Relaxed structures: AgAl6

One point defect at a time was put into AgAl6: Al vacancy (site 1 of 3); Al vacancy (site 3 of 3). The perfect cell has 35 atoms. Its lattice was held, and the atoms relaxed.

AgAl6 (I4/mmm), relaxed in PBEsol (our DFT code):
{"group": "I4/mmm", "cell": {"a": 2.872, "c": 27.493}, "sites": [["Ag", "2a", 0, 0, 0], ["Al", "4e", 0, 0, 0.1424], ["Al", "4e", 0, 0, 0.2858], ["Al", "4e", 0, 0, 0.4294]]}

AgAl6 (I4/mmm), relaxed in MS-PBEl (VASP):
{"group": "I4/mmm", "cell": {"a": 2.893, "c": 27.56}, "sites": [["Ag", "2a", 0, 0, 0], ["Al", "4e", 0, 0, 0.1421], ["Al", "4e", 0, 0, 0.2859], ["Al", "4e", 0, 0, 0.4299]]}

AgAl6 (I4/mmm), relaxed in LDA (CP2K):
{"group": "I4/mmm", "cell": {"a": 2.843, "c": 27.206}, "sites": [["Ag", "2a", 0, 0, 0], ["Al", "4e", 0, 0, 0.1426], ["Al", "4e", 0, 0, 0.2857], ["Al", "4e", 0, 0, 0.4291]]}

A neutral Al vacancy (site 1 of 3) in AgAl6 (I4/mmm), 35-atom cell, relaxed in r2SCAN (our DFT code):
{"group": "I4", "cell": {"a": 6.396, "c": 27.557}, "sites": [["Ag", "2a", 0, 0, 0.1989], ["Ag", "8c", 0.0963, 0.6994, 0.6995], ["Al", "2a", 0, 0, 0.3432], ["Al", "2a", 0, 0, 0.4862], ["Al", "2a", 0, 0, 0.6284], ["Al", "2a", 0, 0, 0.7711], ["Al", "2a", 0, 0, 0.9147], ["Al", "8c", 0.0966, 0.7046, 0.1267], ["Al", "8c", 0.0971, 0.7044, 0.9871], ["Al", "8c", 0.0987, 0.6992, 0.4151], ["Al", "8c", 0.0999, 0.7007, 0.2712], ["Al", "8c", 0.1003, 0.6996, 0.8431], ["Al", "8c", 0.1035, 0.7, 0.5574]]}

A neutral Al vacancy (site 1 of 3) in AgAl6 (I4/mmm), 35-atom cell, relaxed in PBEsol (our DFT code):
{"group": "I4", "cell": {"a": 6.423, "c": 27.493}, "sites": [["Ag", "2a", 0, 0, 0.1988], ["Ag", "8c", 0.0961, 0.6992, 0.6994], ["Al", "2a", 0, 0, 0.3424], ["Al", "2a", 0, 0, 0.4867], ["Al", "2a", 0, 0, 0.6297], ["Al", "2a", 0, 0, 0.7697], ["Al", "2a", 0, 0, 0.9144], ["Al", "8c", 0.0964, 0.7049, 0.1279], ["Al", "8c", 0.0965, 0.7051, 0.9877], ["Al", "8c", 0.0985, 0.6991, 0.415], ["Al", "8c", 0.1, 0.7009, 0.2697], ["Al", "8c", 0.1004, 0.6995, 0.8423], ["Al", "8c", 0.1052, 0.6999, 0.5582]]}

A neutral Al vacancy (site 1 of 3) in AgAl6 (I4/mmm), 35-atom cell, relaxed in MS-PBEl (VASP):
{"group": "I4", "cell": {"a": 6.47, "c": 27.56}, "sites": [["Ag", "2a", 0, 0, 0.1989], ["Ag", "8c", 0.0955, 0.6992, 0.6994], ["Al", "2a", 0, 0, 0.3422], ["Al", "2a", 0, 0, 0.4869], ["Al", "2a", 0, 0, 0.6301], ["Al", "2a", 0, 0, 0.7691], ["Al", "2a", 0, 0, 0.9141], ["Al", "8c", 0.0955, 0.7061, 0.988], ["Al", "8c", 0.0958, 0.7058, 0.1282], ["Al", "8c", 0.0976, 0.6991, 0.415], ["Al", "8c", 0.1, 0.7009, 0.2692], ["Al", "8c", 0.1006, 0.6995, 0.842], ["Al", "8c", 0.1087, 0.6997, 0.5585]]}

A neutral Al vacancy (site 1 of 3) in AgAl6 (I4/mmm), 35-atom cell, relaxed in LDA (CP2K):
{"group": "I4", "cell": {"a": 6.357, "c": 27.206}, "sites": [["Ag", "2a", 0, 0, 0.1986], ["Ag", "8c", 0.0961, 0.6993, 0.6995], ["Al", "2a", 0, 0, 0.3426], ["Al", "2a", 0, 0, 0.4866], ["Al", "2a", 0, 0, 0.6294], ["Al", "2a", 0, 0, 0.7701], ["Al", "2a", 0, 0, 0.9147], ["Al", "8c", 0.0965, 0.7047, 0.1275], ["Al", "8c", 0.0965, 0.7052, 0.9876], ["Al", "8c", 0.0983, 0.6989, 0.415], ["Al", "8c", 0.0999, 0.701, 0.2701], ["Al", "8c", 0.1003, 0.6996, 0.8425], ["Al", "8c", 0.1048, 0.6999, 0.558]]}

A neutral Al vacancy (site 3 of 3) in AgAl6 (I4/mmm), 35-atom cell, relaxed in r2SCAN (our DFT code):
{"group": "I4", "cell": {"a": 6.396, "c": 27.557}, "sites": [["Ag", "2a", 0, 0, 0.1998], ["Ag", "8c", 0.099, 0.702, 0.7015], ["Al", "2a", 0, 0, 0.0575], ["Al", "2a", 0, 0, 0.3421], ["Al", "2a", 0, 0, 0.4856], ["Al", "2a", 0, 0, 0.6306], ["Al", "2a", 0, 0, 0.914], ["Al", "8c", 0.0972, 0.7038, 0.8411], ["Al", "8c", 0.0984, 0.6991, 0.4136], ["Al", "8c", 0.0996, 0.7004, 0.5577], ["Al", "8c", 0.0999, 0.6999, 0.9856], ["Al", "8c", 0.1001, 0.699, 0.1291], ["Al", "8c", 0.1038, 0.6987, 0.2714]]}

A neutral Al vacancy (site 3 of 3) in AgAl6 (I4/mmm), 35-atom cell, relaxed in PBEsol (our DFT code):
{"group": "I4", "cell": {"a": 6.423, "c": 27.493}, "sites": [["Ag", "2a", 0, 0, 0.2001], ["Ag", "8c", 0.0986, 0.7025, 0.7015], ["Al", "2a", 0, 0, 0.0585], ["Al", "2a", 0, 0, 0.3409], ["Al", "2a", 0, 0, 0.4858], ["Al", "2a", 0, 0, 0.632], ["Al", "2a", 0, 0, 0.9137], ["Al", "8c", 0.0968, 0.7043, 0.84], ["Al", "8c", 0.0983, 0.6993, 0.4132], ["Al", "8c", 0.0997, 0.7002, 0.5586], ["Al", "8c", 0.0998, 0.6998, 0.9858], ["Al", "8c", 0.0999, 0.699, 0.1308], ["Al", "8c", 0.1064, 0.6983, 0.2698]]}

A neutral Al vacancy (site 3 of 3) in AgAl6 (I4/mmm), 35-atom cell, relaxed in MS-PBEl (VASP):
{"group": "I4", "cell": {"a": 6.47, "c": 27.56}, "sites": [["Ag", "2a", 0, 0, 0.2005], ["Ag", "8c", 0.0987, 0.7019, 0.7014], ["Al", "2a", 0, 0, 0.0588], ["Al", "2a", 0, 0, 0.3408], ["Al", "2a", 0, 0, 0.4859], ["Al", "2a", 0, 0, 0.6325], ["Al", "2a", 0, 0, 0.9139], ["Al", "8c", 0.0958, 0.706, 0.8393], ["Al", "8c", 0.0973, 0.6989, 0.4129], ["Al", "8c", 0.0995, 0.7002, 0.5589], ["Al", "8c", 0.1001, 0.6992, 0.1314], ["Al", "8c", 0.1003, 0.6997, 0.9859], ["Al", "8c", 0.1079, 0.6983, 0.2694]]}

A neutral Al vacancy (site 3 of 3) in AgAl6 (I4/mmm), 35-atom cell, relaxed in LDA (CP2K):
{"group": "I4", "cell": {"a": 6.357, "c": 27.206}, "sites": [["Ag", "2a", 0, 0, 0.2001], ["Ag", "8c", 0.0988, 0.7022, 0.7015], ["Al", "2a", 0, 0, 0.0582], ["Al", "2a", 0, 0, 0.3413], ["Al", "2a", 0, 0, 0.4858], ["Al", "2a", 0, 0, 0.6317], ["Al", "2a", 0, 0, 0.9137], ["Al", "8c", 0.0969, 0.7043, 0.8402], ["Al", "8c", 0.0981, 0.6992, 0.4133], ["Al", "8c", 0.0997, 0.7004, 0.5584], ["Al", "8c", 0.0998, 0.699, 0.1303], ["Al", "8c", 0.0999, 0.6999, 0.9858], ["Al", "8c", 0.1069, 0.698, 0.2702]]}
